Relaxed structures: WMoS4

Biaxial strain was applied to WMoS4 in the (0001) plane. Positive strain is tensile. The atoms and the rest of the lattice relaxed, so that the only stress is the imposed one.

WMoS4 (P-6m2), relaxed in vdW-DF-cx (VASP):
{"group": "P-6m2", "cell": {"a": 3.152, "c": 12.293}, "sites": [["Mo", "1a", 0, 0, 0], ["S", "2g", 0, 0, 0.3716], ["S", "2h", "1/3", "2/3", 0.1275], ["W", "1d", "1/3", "2/3", 0.5]]}

WMoS4 (P-6m2), relaxed in vdW-DF3-opt2 (Quantum ESPRESSO):
{"group": "P-6m2", "cell": {"a": 3.166, "c": 12.313}, "sites": [["Mo", "1a", 0, 0, 0], ["S", "2g", 0, 0, 0.3718], ["S", "2h", "1/3", "2/3", 0.1273], ["W", "1d", "1/3", "2/3", 0.5]]}

WMoS4 (P-6m2), +1.5% biaxial strain in the (0001) plane, relaxed in r2SCAN+D3(BJ) (VASP):
{"group": "P-6m2", "cell": {"a": 3.216, "c": 12.291}, "sites": [["Mo", "1a", 0, 0, 0], ["S", "2g", 0, 0, 0.3743], ["S", "2h", "1/3", "2/3", 0.1252], ["W", "1d", "1/3", "2/3", 0.5]]}

WMoS4 (P-6m2), +1.5% biaxial strain in the (0001) plane, relaxed in rev-vdW-DF2 (Quantum ESPRESSO):
{"group": "P-6m2", "cell": {"a": 3.22, "c": 12.323}, "sites": [["Mo", "1a", 0, 0, 0], ["S", "2g", 0, 0, 0.3733], ["S", "2h", "1/3", "2/3", 0.1261], ["W", "1d", "1/3", "2/3", 0.5]]}

WMoS4 (P-6m2), +1.5% biaxial strain in the (0001) plane, relaxed in vdW-DF-cx (VASP):
{"group": "P-6m2", "cell": {"a": 3.199, "c": 12.224}, "sites": [["Mo", "1a", 0, 0, 0], ["S", "2g", 0, 0, 0.3723], ["S", "2h", "1/3", "2/3", 0.1269], ["W", "1d", "1/3", "2/3", 0.5]]}

WMoS4 (P-6m2), +1.5% biaxial strain in the (0001) plane, relaxed in vdW-DF3-opt2 (Quantum ESPRESSO):
{"group": "P-6m2", "cell": {"a": 3.213, "c": 12.238}, "sites": [["Mo", "1a", 0, 0, 0], ["S", "2g", 0, 0, 0.3724], ["S", "2h", "1/3", "2/3", 0.1268], ["W", "1d", "1/3", "2/3", 0.5]]}

WMoS4 (P-6m2), +3% biaxial strain in the (0001) plane, relaxed in r2SCAN+D3(BJ) (VASP):
{"group": "P-6m2", "cell": {"a": 3.264, "c": 12.226}, "sites": [["Mo", "1a", 0, 0, 0], ["S", "2g", 0, 0, 0.3749], ["S", "2h", "1/3", "2/3", 0.1247], ["W", "1d", "1/3", "2/3", 0.5]]}

WMoS4 (P-6m2), +3% biaxial strain in the (0001) plane, relaxed in rev-vdW-DF2 (Quantum ESPRESSO):
{"group": "P-6m2", "cell": {"a": 3.267, "c": 12.252}, "sites": [["Mo", "1a", 0, 0, 0], ["S", "2g", 0, 0, 0.3739], ["S", "2h", "1/3", "2/3", 0.1256], ["W", "1d", "1/3", "2/3", 0.5]]}

WMoS4 (P-6m2), +3% biaxial strain in the (0001) plane, relaxed in vdW-DF-cx (VASP):
{"group": "P-6m2", "cell": {"a": 3.246, "c": 12.158}, "sites": [["Mo", "1a", 0, 0, 0], ["S", "2g", 0, 0, 0.3729], ["S", "2h", "1/3", "2/3", 0.1264], ["W", "1d", "1/3", "2/3", 0.5]]}

WMoS4 (P-6m2), +3% biaxial strain in the (0001) plane, relaxed in vdW-DF3-opt2 (Quantum ESPRESSO):
{"group": "P-6m2", "cell": {"a": 3.261, "c": 12.166}, "sites": [["Mo", "1a", 0, 0, 0], ["S", "2g", 0, 0, 0.3729], ["S", "2h", "1/3", "2/3", 0.1264], ["W", "1d", "1/3", "2/3", 0.5]]}

WMoS4 (P-6m2), +4.5% biaxial strain in the (0001) plane, relaxed in r2SCAN+D3(BJ) (VASP):
{"group": "P-6m2", "cell": {"a": 3.311, "c": 12.164}, "sites": [["Mo", "1a", 0, 0, 0], ["S", "2g", 0, 0, 0.3754], ["S", "2h", "1/3", "2/3", 0.1242], ["W", "1d", "1/3", "2/3", 0.5]]}

WMoS4 (P-6m2), +4.5% biaxial strain in the (0001) plane, relaxed in rev-vdW-DF2 (Quantum ESPRESSO):
{"group": "P-6m2", "cell": {"a": 3.315, "c": 12.184}, "sites": [["Mo", "1a", 0, 0, 0], ["S", "2g", 0, 0, 0.3744], ["S", "2h", "1/3", "2/3", 0.1252], ["W", "1d", "1/3", "2/3", 0.5]]}

WMoS4 (P-6m2), +4.5% biaxial strain in the (0001) plane, relaxed in vdW-DF-cx (VASP):
{"group": "P-6m2", "cell": {"a": 3.293, "c": 12.094}, "sites": [["Mo", "1a", 0, 0, 0], ["S", "2g", 0, 0, 0.3735], ["S", "2h", "1/3", "2/3", 0.1259], ["W", "1d", "1/3", "2/3", 0.5]]}

WMoS4 (P-6m2), +4.5% biaxial strain in the (0001) plane, relaxed in vdW-DF3-opt2 (Quantum ESPRESSO):
{"group": "P-6m2", "cell": {"a": 3.308, "c": 12.096}, "sites": [["Mo", "1a", 0, 0, 0], ["S", "2g", 0, 0, 0.3735], ["S", "2h", "1/3", "2/3", 0.126], ["W", "1d", "1/3", "2/3", 0.5]]}

WMoS4 (P-6m2), +4.5% biaxial strain in the (0001) plane, relaxed in r2SCAN+rVV10 (VASP):
{"group": "P-6m2", "cell": {"a": 3.317, "c": 12.235}, "sites": [["Mo", "1a", 0, 0, 0], ["S", "2g", 0, 0, 0.376], ["S", "2h", "1/3", "2/3", 0.1237], ["W", "1d", "1/3", "2/3", 0.5]]}

WMoS4 (P-6m2), +4.5% biaxial strain in the (0001) plane, other dimensions held, relaxed in r2SCAN+D3(BJ) (VASP):
{"group": "P-6m2", "cell": {"a": 3.311, "c": 12.358}, "sites": [["Mo", "1a", 0, 0, 0], ["S", "2g", 0, 0, 0.3772], ["S", "2h", "1/3", "2/3", 0.1224], ["W", "1d", "1/3", "2/3", 0.5]]}

WMoS4 (P-6m2), +4.5% biaxial strain in the (0001) plane, other dimensions held, relaxed in rev-vdW-DF2 (Quantum ESPRESSO):
{"group": "P-6m2", "cell": {"a": 3.315, "c": 12.399}, "sites": [["Mo", "1a", 0, 0, 0], ["S", "2g", 0, 0, 0.3764], ["S", "2h", "1/3", "2/3", 0.1232], ["W", "1d", "1/3", "2/3", 0.5]]}

WMoS4 (P-6m2), +4.5% biaxial strain in the (0001) plane, other dimensions held, relaxed in vdW-DF-cx (VASP):
{"group": "P-6m2", "cell": {"a": 3.293, "c": 12.294}, "sites": [["Mo", "1a", 0, 0, 0], ["S", "2g", 0, 0, 0.3755], ["S", "2h", "1/3", "2/3", 0.124], ["W", "1d", "1/3", "2/3", 0.5]]}

WMoS4 (P-6m2), +4.5% biaxial strain in the (0001) plane, other dimensions held, relaxed in vdW-DF3-opt2 (Quantum ESPRESSO):
{"group": "P-6m2", "cell": {"a": 3.308, "c": 12.314}, "sites": [["Mo", "1a", 0, 0, 0], ["S", "2g", 0, 0, 0.3755], ["S", "2h", "1/3", "2/3", 0.1239], ["W", "1d", "1/3", "2/3", 0.5]]}
